Nb2WZrSe8 (Imm2)

This crystal was modelled from Nb2WMoSe8 (Imm2; itself made from WSe2 by substitution) by replacing Mo by Zr.

How was it computed?
VASP relaxed the cell in PBE+D3(BJ), with PBE PAW potentials (Se, Zr_sv, Nb_sv, W_sv), a 450 eV cutoff, Gaussian smearing of 0.1 eV. That geometry also served for LAK (VASP).

Computing times, on virtual CPUs of a shared server
Method | k-points | One run
PBE+D3(BJ) (VASP) | 10×10×10 | 4.1 min on 12 CPUs
LAK (VASP) | 10×10×10 | 7.7 min on 12 CPUs
One run is the wall time to compute the 12-atom cell from scratch, at fixed geometry with those k-points, plus any analysis of its bands, orbitals and charges, which differs between methods.

The density of states is a broadened average over interpolated bands, and can be 20% or more from the value at the Fermi level itself.

What does the calculation predict?
Property | Method and value
Formation energy (eV/atom) | PBE+D3(BJ) gives −0.816
Volume per atom (Å³) | PBE+D3(BJ) gives 21.54
Density of states within 0.4 eV of E_F (states/eV per atom) | PBE+D3(BJ) gives 0.63, LAK gives 0.55

It has no band gap in PBE+D3(BJ), and the states at the Fermi level are mainly Nb d and Se p. The tight-binding model GFN1-xTB has no result, as it relaxes the crystal to another structure.

Where are the atoms?
The crystal is orthorhombic (Imm2). Its primitive cell in extended XYZ format, in Å:
12
Lattice="0 -3.4242 0 -5.9826 0 0 -2.9913 1.7121 -12.6187" pbc="T T T"
Se -6.964 -1.712 -4.633
Se -7.907 0 -10.985
Se -6.972 -1.712 -7.986
Se -4.915 -1.712 -1.634
Se -3.98 0 -4.632
Se -5.06 -1.712 -10.858
Se -3.973 0 -7.986
Se -2.068 0 -1.761
Nb -1.988 0 -6.306
Nb -4.979 -1.712 -6.312
Zr -1.103 -1.712 0
W -3.935 0 0